Computed properties of CaAgSeBr (R-3m)

CaAgSeBr was built from CaAgTeI (R-3m) by replacing Te by Se, then replacing I by Br.

How was it computed?
The geometry is from HSE06+D3 (VASP, 450 eV cutoff) under symmetry constraints. Single-point runs followed with r2SCAN-L (VASP). Values from r2SCAN+D3(BJ) (our DFT code) and the machine-learned potential SevenNet-0+D3(BJ) follow a separate relaxation.

Computing times, on virtual CPUs of a shared AMD EPYC server
Method | k-points | One run
HSE06+D3 (VASP) | 3×3×3 | not given
r2SCAN+D3(BJ) (our DFT code) | 6×6×6 | 47 s on 1 CPU
r2SCAN-L (VASP) | 6×6×6 | not given
r2SCAN+rVV10 (our DFT code) | 6×6×6 | 31 s on 1 CPU
DD-PBE0 (our DFT code) | 4×4×4 | 68 s on 2 CPUs
SevenNet-0+D3(BJ) | n/a | under 1 s on 1 CPU
One run is the wall time to compute the 8-atom cell from scratch, at fixed geometry with those k-points, plus any analysis of its bands, orbitals and charges, which differs between methods. One run of DD-PBE0 (our DFT code) leaves out the run for its permittivity. Semilocal runs correct the energies, forces and stresses of HSE06+D3 (VASP) for a coarse k-mesh, and a single run's time leaves them out.

The formation energy's elemental references include the Br2 molecule. HSE06+D3 (VASP): In tests on layered crystals, this functional mostly had a layer's own lattice within 1%, but put the layers 2 to 3% too far apart. r2SCAN-L is an orbital-free form of r2SCAN, which takes the density's Laplacian in place of the kinetic energy density. r2SCAN-L typically makes a semiconductor's gap 0.8 eV too narrow. The HSE06+D3 k-mesh is coarse, which can put its gap about 0.1 eV off.

Where are the atoms?
The crystal is trigonal, R-3m (No. 166, hexagonal axes), with a = 4.306 Å, c = 40.123 Å. Its sites are Ca 6c (0, 0, 0.4115); Ag 6c (0, 0, 0.1868); Se 6c (0, 0, 0.1184); Br 6c (0, 0, 0.2929). Ca has 3 Br at 2.91 and 3 Se at 2.96 Å.

What does the calculation predict?
Band gap (eV): HSE06+D3 gives 2.64, r2SCAN+D3(BJ) gives 2.11, r2SCAN-L gives 1.92
Formation energy (eV/atom): r2SCAN+D3(BJ) gives −1.558, SevenNet-0+D3(BJ) gives −1.405
Volume per atom (Å³): HSE06+D3 gives 26.85, r2SCAN+D3(BJ) gives 26.27, SevenNet-0+D3(BJ) gives 25.67
Bulk modulus (GPa): SevenNet-0+D3(BJ) gives 30
Harmonic-mean electron mass (m_e): r2SCAN+D3(BJ) gives 0.365, r2SCAN-L gives 0.373
Harmonic-mean hole mass (m_e): r2SCAN+D3(BJ) gives 0.79, r2SCAN-L gives 0.82
Shear modulus (GPa): SevenNet-0+D3(BJ) gives 13

In HSE06+D3 the gap is direct; the valence edge is mainly Se p and Ag d.

What is known of its stability?
At 0 K, HSE06+D3 finds no imaginary vibration at the zone centre.